Relaxed structures: Zr2RuZn

In Zr2RuZn, every Zn atom was replaced by In or Hg. Each began in the structure of Zr2RuZn, and the atoms and the lattice relaxed within its symmetry.

Zr2RuZn (P4/mmm), relaxed in optB86b-vdW (VASP):
{"group": "P4/mmm", "cell": {"a": 3.266, "c": 6.636}, "sites": [["Ru", "1c", 0.5, 0.5, 0], ["Zn", "1d", 0.5, 0.5, 0.5], ["Zr", "2g", 0, 0, 0.2433]]}

Zr2RuZn (P4/mmm), relaxed in SCAN+rVV10 (VASP):
{"group": "P4/mmm", "cell": {"a": 3.26, "c": 6.651}, "sites": [["Ru", "1c", 0.5, 0.5, 0], ["Zn", "1d", 0.5, 0.5, 0.5], ["Zr", "2g", 0, 0, 0.2437]]}

Zr2RuIn (P4/mmm), relaxed in optB86b-vdW (VASP):
{"group": "P4/mmm", "cell": {"a": 3.166, "c": 7.863}, "sites": [["In", "1d", 0.5, 0.5, 0.5], ["Ru", "1c", 0.5, 0.5, 0], ["Zr", "2g", 0, 0, 0.2119]]}

Zr2RuIn (P4/mmm), relaxed in SCAN+rVV10 (VASP):
{"group": "P4/mmm", "cell": {"a": 3.155, "c": 7.879}, "sites": [["In", "1d", 0.5, 0.5, 0.5], ["Ru", "1c", 0.5, 0.5, 0], ["Zr", "2g", 0, 0, 0.2124]]}

Zr2RuIn (P4/mmm), relaxed in HSE06 (our DFT code):
{"group": "P4/mmm", "cell": {"a": 3.151, "c": 7.982}, "sites": [["In", "1d", 0.5, 0.5, 0.5], ["Ru", "1c", 0.5, 0.5, 0], ["Zr", "2g", 0, 0, 0.2094]]}

Zr2RuHg (P4/mmm), relaxed in optB86b-vdW (VASP):
{"group": "P4/mmm", "cell": {"a": 3.223, "c": 7.43}, "sites": [["Hg", "1d", 0.5, 0.5, 0.5], ["Ru", "1c", 0.5, 0.5, 0], ["Zr", "2g", 0, 0, 0.2202]]}

Zr2RuHg (P4/mmm), relaxed in SCAN+rVV10 (VASP):
{"group": "P4/mmm", "cell": {"a": 3.223, "c": 7.346}, "sites": [["Hg", "1d", 0.5, 0.5, 0.5], ["Ru", "1c", 0.5, 0.5, 0], ["Zr", "2g", 0, 0, 0.2234]]}

Zr2RuHg (P4/mmm), relaxed in HSE06 (our DFT code):
{"group": "P4/mmm", "cell": {"a": 3.237, "c": 7.362}, "sites": [["Hg", "1d", 0.5, 0.5, 0.5], ["Ru", "1c", 0.5, 0.5, 0], ["Zr", "2g", 0, 0, 0.2215]]}

Zr2RuHg (P4/mmm), held on the lattice of Zr2RuZn, relaxed in r2SCAN (our DFT code):
{"group": "P4/mmm", "cell": {"a": 3.273, "c": 6.667}, "sites": [["Hg", "1d", 0.5, 0.5, 0.5], ["Ru", "1c", 0.5, 0.5, 0], ["Zr", "2g", 0, 0, 0.2298]]}

Zr2RuHg (P4/mmm), held on the lattice of Zr2RuZn, relaxed in PBEsol (our DFT code):
{"group": "P4/mmm", "cell": {"a": 3.249, "c": 6.593}, "sites": [["Hg", "1d", 0.5, 0.5, 0.5], ["Ru", "1c", 0.5, 0.5, 0], ["Zr", "2g", 0, 0, 0.229]]}

Zr2RuHg (P4/mmm), held on the lattice of Zr2RuZn, relaxed in optB86b-vdW (VASP):
{"group": "P4/mmm", "cell": {"a": 3.266, "c": 6.636}, "sites": [["Hg", "1d", 0.5, 0.5, 0.5], ["Ru", "1c", 0.5, 0.5, 0], ["Zr", "2g", 0, 0, 0.2289]]}

Zr2RuHg (P4/mmm), held on the lattice of Zr2RuZn, relaxed in SCAN+rVV10 (VASP):
{"group": "P4/mmm", "cell": {"a": 3.26, "c": 6.651}, "sites": [["Hg", "1d", 0.5, 0.5, 0.5], ["Ru", "1c", 0.5, 0.5, 0], ["Zr", "2g", 0, 0, 0.2317]]}

Zr2RuHg (P4/mmm), held on the lattice of Zr2RuZn, relaxed in HSE06 (our DFT code):
{"group": "P4/mmm", "cell": {"a": 3.263, "c": 6.693}, "sites": [["Hg", "1d", 0.5, 0.5, 0.5], ["Ru", "1c", 0.5, 0.5, 0], ["Zr", "2g", 0, 0, 0.2305]]}
